Relaxed structures: Ga2Te3

Biaxial strain was applied to Ga2Te3 in the (001) plane. Positive strain is tensile. The atoms and the rest of the lattice relaxed, so that the only stress is the imposed one.

Ga2Te3 (I41md), relaxed in LDA (GPAW):
{"group": "I4_1md", "cell": {"a": 7.557, "c": 11.524}, "sites": [["Ga", "8b", 0, 0.2313, 0.7493], ["Te", "4a", 0, 0, 0.3643], ["Te", "8b", 0, 0.2405, 0.9745]]}

Ga2Te3 (I41md), relaxed in optPBE-vdW (VASP):
{"group": "I4_1md", "cell": {"a": 7.827, "c": 11.944}, "sites": [["Ga", "8b", 0, 0.2321, 0.7496], ["Te", "4a", 0, 0, 0.3665], ["Te", "8b", 0, 0.2439, 0.9731]]}

Ga2Te3 (I41md), relaxed in rev-vdW-DF2 (CP2K):
{"group": "I4_1md", "cell": {"a": 7.768, "c": 11.871}, "sites": [["Ga", "8b", 0, 0.2331, 0.7497], ["Te", "4a", 0, 0, 0.3648], ["Te", "8b", 0, 0.2428, 0.9739]]}

Ga2Te3 (I41md), -1.5% biaxial strain in the (001) plane, relaxed in r2SCAN (our DFT code):
{"group": "I4_1md", "cell": {"a": 7.631, "c": 11.991}, "sites": [["Ga", "8b", 0, 0.2322, 0.7507], ["Te", "4a", 0, 0, 0.3706], ["Te", "8b", 0, 0.2429, 0.97]]}

Ga2Te3 (I41md), -1.5% biaxial strain in the (001) plane, relaxed in PBEsol (our DFT code):
{"group": "I4_1md", "cell": {"a": 7.539, "c": 11.835}, "sites": [["Ga", "8b", 0, 0.2325, 0.7506], ["Te", "4a", 0, 0, 0.3666], ["Te", "8b", 0, 0.2387, 0.9721]]}

Ga2Te3 (I41md), -1.5% biaxial strain in the (001) plane, relaxed in LDA (GPAW):
{"group": "I4_1md", "cell": {"a": 7.443, "c": 11.608}, "sites": [["Ga", "8b", 0, 0.2325, 0.7503], ["Te", "4a", 0, 0, 0.3634], ["Te", "8b", 0, 0.237, 0.9739]]}

Ga2Te3 (I41md), -1.5% biaxial strain in the (001) plane, relaxed in optPBE-vdW (VASP):
{"group": "I4_1md", "cell": {"a": 7.71, "c": 12.03}, "sites": [["Ga", "8b", 0, 0.233, 0.7505], ["Te", "4a", 0, 0, 0.3661], ["Te", "8b", 0, 0.2405, 0.9725]]}

Ga2Te3 (I41md), -1.5% biaxial strain in the (001) plane, relaxed in rev-vdW-DF2 (CP2K):
{"group": "I4_1md", "cell": {"a": 7.651, "c": 11.962}, "sites": [["Ga", "8b", 0, 0.2338, 0.7507], ["Te", "4a", 0, 0, 0.3645], ["Te", "8b", 0, 0.2393, 0.9731]]}

Ga2Te3 (I41md), -0.75% biaxial strain in the (001) plane, relaxed in r2SCAN (our DFT code):
{"group": "I4_1md", "cell": {"a": 7.689, "c": 11.951}, "sites": [["Ga", "8b", 0, 0.2318, 0.7503], ["Te", "4a", 0, 0, 0.3709], ["Te", "8b", 0, 0.2446, 0.9703]]}

Ga2Te3 (I41md), -0.75% biaxial strain in the (001) plane, relaxed in PBEsol (our DFT code):
{"group": "I4_1md", "cell": {"a": 7.596, "c": 11.795}, "sites": [["Ga", "8b", 0, 0.2319, 0.7501], ["Te", "4a", 0, 0, 0.3671], ["Te", "8b", 0, 0.2404, 0.9723]]}

Ga2Te3 (I41md), -0.75% biaxial strain in the (001) plane, relaxed in LDA (GPAW):
{"group": "I4_1md", "cell": {"a": 7.5, "c": 11.566}, "sites": [["Ga", "8b", 0, 0.2319, 0.7498], ["Te", "4a", 0, 0, 0.3639], ["Te", "8b", 0, 0.2387, 0.9742]]}

Ga2Te3 (I41md), -0.75% biaxial strain in the (001) plane, relaxed in optPBE-vdW (VASP):
{"group": "I4_1md", "cell": {"a": 7.769, "c": 11.988}, "sites": [["Ga", "8b", 0, 0.2325, 0.75], ["Te", "4a", 0, 0, 0.3663], ["Te", "8b", 0, 0.2422, 0.9728]]}

Ga2Te3 (I41md), -0.75% biaxial strain in the (001) plane, relaxed in rev-vdW-DF2 (CP2K):
{"group": "I4_1md", "cell": {"a": 7.709, "c": 11.915}, "sites": [["Ga", "8b", 0, 0.2334, 0.7502], ["Te", "4a", 0, 0, 0.3647], ["Te", "8b", 0, 0.241, 0.9735]]}

Ga2Te3 (I41md), +0.75% biaxial strain in the (001) plane, relaxed in r2SCAN (our DFT code):
{"group": "I4_1md", "cell": {"a": 7.805, "c": 11.871}, "sites": [["Ga", "8b", 0, 0.2312, 0.7494], ["Te", "4a", 0, 0, 0.3714], ["Te", "8b", 0, 0.2482, 0.9709]]}

Ga2Te3 (I41md), +0.75% biaxial strain in the (001) plane, relaxed in PBEsol (our DFT code):
{"group": "I4_1md", "cell": {"a": 7.711, "c": 11.72}, "sites": [["Ga", "8b", 0, 0.2311, 0.7492], ["Te", "4a", 0, 0, 0.3678], ["Te", "8b", 0, 0.2441, 0.9729]]}

Ga2Te3 (I41md), +0.75% biaxial strain in the (001) plane, relaxed in LDA (GPAW):
{"group": "I4_1md", "cell": {"a": 7.613, "c": 11.483}, "sites": [["Ga", "8b", 0, 0.2309, 0.7488], ["Te", "4a", 0, 0, 0.3646], ["Te", "8b", 0, 0.2423, 0.9748]]}

Ga2Te3 (I41md), +0.75% biaxial strain in the (001) plane, relaxed in optPBE-vdW (VASP):
{"group": "I4_1md", "cell": {"a": 7.886, "c": 11.9}, "sites": [["Ga", "8b", 0, 0.2318, 0.7491], ["Te", "4a", 0, 0, 0.3667], ["Te", "8b", 0, 0.2457, 0.9735]]}

Ga2Te3 (I41md), +0.75% biaxial strain in the (001) plane, relaxed in rev-vdW-DF2 (CP2K):
{"group": "I4_1md", "cell": {"a": 7.826, "c": 11.832}, "sites": [["Ga", "8b", 0, 0.2326, 0.7492], ["Te", "4a", 0, 0, 0.3651], ["Te", "8b", 0, 0.2444, 0.9742]]}

Ga2Te3 (I41md), +1.5% biaxial strain in the (001) plane, relaxed in r2SCAN (our DFT code):
{"group": "I4_1md", "cell": {"a": 7.863, "c": 11.831}, "sites": [["Ga", "8b", 0, 0.2309, 0.749], ["Te", "4a", 0, 0, 0.3716], ["Te", "8b", 0, 0.25, 0.9712]]}

Ga2Te3 (I41md), +1.5% biaxial strain in the (001) plane, relaxed in PBEsol (our DFT code):
{"group": "I4_1md", "cell": {"a": 7.769, "c": 11.683}, "sites": [["Ga", "8b", 0, 0.2308, 0.7488], ["Te", "4a", 0, 0, 0.3682], ["Te", "8b", 0, 0.2461, 0.9731]]}

Ga2Te3 (I41md), +1.5% biaxial strain in the (001) plane, relaxed in LDA (GPAW):
{"group": "I4_1md", "cell": {"a": 7.67, "c": 11.441}, "sites": [["Ga", "8b", 0, 0.2306, 0.7484], ["Te", "4a", 0, 0, 0.3649], ["Te", "8b", 0, 0.2443, 0.9752]]}

Ga2Te3 (I41md), +1.5% biaxial strain in the (001) plane, relaxed in optPBE-vdW (VASP):
{"group": "I4_1md", "cell": {"a": 7.945, "c": 11.854}, "sites": [["Ga", "8b", 0, 0.2314, 0.7487], ["Te", "4a", 0, 0, 0.3668], ["Te", "8b", 0, 0.2475, 0.9739]]}

Ga2Te3 (I41md), +1.5% biaxial strain in the (001) plane, relaxed in rev-vdW-DF2 (CP2K):
{"group": "I4_1md", "cell": {"a": 7.884, "c": 11.789}, "sites": [["Ga", "8b", 0, 0.2321, 0.7487], ["Te", "4a", 0, 0, 0.3654], ["Te", "8b", 0, 0.2461, 0.9746]]}

Ga2Te3 (I41md), +1.5% biaxial strain in the (001) plane, other dimensions held, relaxed in r2SCAN (our DFT code):
{"group": "I4_1md", "cell": {"a": 7.863, "c": 11.911}, "sites": [["Ga", "8b", 0, 0.2309, 0.7492], ["Te", "4a", 0, 0, 0.3728], ["Te", "8b", 0, 0.25, 0.9704]]}

Ga2Te3 (I41md), +1.5% biaxial strain in the (001) plane, other dimensions held, relaxed in PBEsol (our DFT code):
{"group": "I4_1md", "cell": {"a": 7.769, "c": 11.758}, "sites": [["Ga", "8b", 0, 0.2309, 0.749], ["Te", "4a", 0, 0, 0.3693], ["Te", "8b", 0, 0.2461, 0.9723]]}

Ga2Te3 (I41md), +1.5% biaxial strain in the (001) plane, other dimensions held, relaxed in LDA (GPAW):
{"group": "I4_1md", "cell": {"a": 7.67, "c": 11.525}, "sites": [["Ga", "8b", 0, 0.2306, 0.7487], ["Te", "4a", 0, 0, 0.3663], ["Te", "8b", 0, 0.2443, 0.9742]]}

Ga2Te3 (I41md), +1.5% biaxial strain in the (001) plane, other dimensions held, relaxed in optPBE-vdW (VASP):
{"group": "I4_1md", "cell": {"a": 7.945, "c": 11.947}, "sites": [["Ga", "8b", 0, 0.2315, 0.749], ["Te", "4a", 0, 0, 0.3682], ["Te", "8b", 0, 0.2475, 0.9729]]}

Ga2Te3 (I41md), +1.5% biaxial strain in the (001) plane, other dimensions held, relaxed in rev-vdW-DF2 (CP2K):
{"group": "I4_1md", "cell": {"a": 7.884, "c": 11.872}, "sites": [["Ga", "8b", 0, 0.2323, 0.749], ["Te", "4a", 0, 0, 0.3666], ["Te", "8b", 0, 0.2462, 0.9737]]}
